Relaxed structures: WPBr

In WPBr, every P atom was replaced by Sb or Bi. Each began in the structure of WPBr, and the atoms and the lattice relaxed within its symmetry.

WSbBr (P-6m2), unstable to distortion according to a learned potential, relaxed in rev-vdW-DF2 (Quantum ESPRESSO):
{"group": "P-6m2", "cell": {"a": 3.221, "c": 14.85}, "sites": [["Br", "2h", "1/3", "2/3", 0.1301], ["Sb", "2g", 0, 0, 0.3576], ["W", "1a", 0, 0, 0], ["W", "1d", "1/3", "2/3", 0.5]]}

WBiBr (P-6m2), unstable to distortion according to a learned potential, relaxed in rev-vdW-DF2 (Quantum ESPRESSO):
{"group": "P-6m2", "cell": {"a": 3.271, "c": 15.155}, "sites": [["Bi", "2g", 0, 0, 0.3537], ["Br", "2h", "1/3", "2/3", 0.1266], ["W", "1a", 0, 0, 0], ["W", "1d", "1/3", "2/3", 0.5]]}
